Relaxed structures: Bi2MnAlO6

In Bi2MnAlO6 at 8 GPa, every Mn atom was replaced by Sc, Fe or Ru. Each began in the structure of Bi2MnAlO6, and the atoms and the lattice relaxed at 8 GPa within its symmetry.

Bi2ScAlO6 (P4/mmm), at 8 GPa, relaxed in PBE:
{"group": "P4/mmm", "cell": {"a": 3.904, "c": 7.669}, "sites": [["Al", "1a", 0, 0, 0], ["Bi", "2h", 0.5, 0.5, 0.2417], ["O", "2e", 0, 0.5, 0.5], ["O", "2f", 0, 0.5, 0], ["O", "2g", 0, 0, 0.234], ["Sc", "1b", 0, 0, 0.5]]}

Bi2FeAlO6 (P4/mmm), at 8 GPa, spin-polarized, relaxed in PBE:
{"group": "P4/mmm", "cell": {"a": 3.756, "c": 7.589}, "sites": [["Al", "1a", 0, 0, 0], ["Bi", "2h", 0.5, 0.5, 0.2485], ["Fe", "1b", 0, 0, 0.5], ["O", "2e", 0, 0.5, 0.5], ["O", "2f", 0, 0.5, 0], ["O", "2g", 0, 0, 0.2467]]}

Bi2RuAlO6 (P4/mmm), at 8 GPa, spin-polarized, relaxed in PBE:
{"group": "P4/mmm", "cell": {"a": 3.838, "c": 7.717}, "sites": [["Al", "1a", 0, 0, 0], ["Bi", "2h", 0.5, 0.5, 0.2384], ["O", "2e", 0, 0.5, 0.5], ["O", "2f", 0, 0.5, 0], ["O", "2g", 0, 0, 0.2402], ["Ru", "1b", 0, 0, 0.5]]}
